Magnetic moments of RbCu2CoO3 (Pnma)

The starting structure is that of KLi2BO3 (Pnma), with B replaced by Co, Li replaced by Cu, and K replaced by Rb.

VASP relaxed the atoms and the lattice in PBE+U, with PBE PAW potentials (O, Co, Cu, Rb_sv), a 520 eV cutoff, Gaussian smearing of 0.05 eV, U = 3.32 eV on Co d and 3×3×4 k-points along the computed cell's own vectors. r2SCAN was run once at that geometry, with no U, from the same starting spins. The spins are collinear and spin–orbit coupling is left out, so no moment has an orbital part. An atom's moment is the part within a sphere round it, so the atoms' moments needn't add up to the cell's. In a test, such moments on V to Ni lay typically 0.2 to 0.4 μB from measured ordered moments. In a test, a search of spin orders like the one below ended with antiparallel spins for three in four known antiferromagnets, and with parallel ones for seven in eight ferromagnets.

Computing times, on virtual CPUs of a shared Intel Xeon server
Method | k-points | Work | Runs | Total CPU time
PBE+U (VASP) | 3×3×4 | 1 cell of 28 atoms, relaxed | 28 | 57 h
r2SCAN (VASP) | 3×3×4 | 1 cell of 28 atoms, fixed geometry | 1 | 2.5 h
A total includes any relaxation, mostly from another method's geometry, and further runs for band edges, spin states, other properties or references, whose cells and meshes can differ.

The atoms moved far, or the cell changed much in shape, as it relaxed. So its bonds may not be those of the starting structure. The PBE+U formation energy is against the pure elements, each relaxed by the same method but with no U on Co. It includes the fitted corrections of Wang et al. (2021) that the Materials Project uses: −0.687 eV for each O and −1.638 eV for each Co. In a test on known compounds, such values lay typically 0.05 eV per atom from measured enthalpies, and over 0.18 in one case of ten. It doesn't show whether the crystal is stable against other compounds.

Net spin moment of the 28-atom cell: PBE+U gives 16.00 μB, r2SCAN gives 16.00 μB
Formation energy: PBE+U gives −1.066 eV/atom
Volume: PBE+U gives 19.52 Å³ per atom

In PBE+U the state given has parallel spins, and a gap at the computed k-points. Its spins started with sizes of 4 μB on Co and 1 μB on Cu. The crystal was first relaxed from a start with parallel spins, and two other patterns of signs were then tried at that geometry. The first state is the one given. The nearest other had antiparallel spins that cancel, and lay within 1 meV per atom of Co of it, above or below. So small a difference leaves the true order open. The relaxation kept the symmetry of the atoms and their starting spins. Any distortions of under 0.02 Å were then averaged out.

The crystal is orthorhombic, Pnma (No. 62), with a = 9.060 Å, b = 7.721 Å, c = 7.812 Å. These and the sites are of the conventional cell, and the computed one has 28 atoms.

Element | Site | Position | Spin moment in PBE+U (μB) | Spin moment in r2SCAN (μB)
O | 8d | 0.2354, 0.0562, 0.5043 | 0.29 | 0.33
O | 4c | 0.0001, 1/4, 0.1861 | 0.18 | 0.20
Co | 4c | 0.3282, 1/4, 0.4418 | 2.87 | 2.81
Cu | 8d | 0.1198, 0.0826, 0.0860 | 0.12 | 0.11
Rb | 4c | 0.0379, 3/4, 0.4318 | 0.00 | 0.00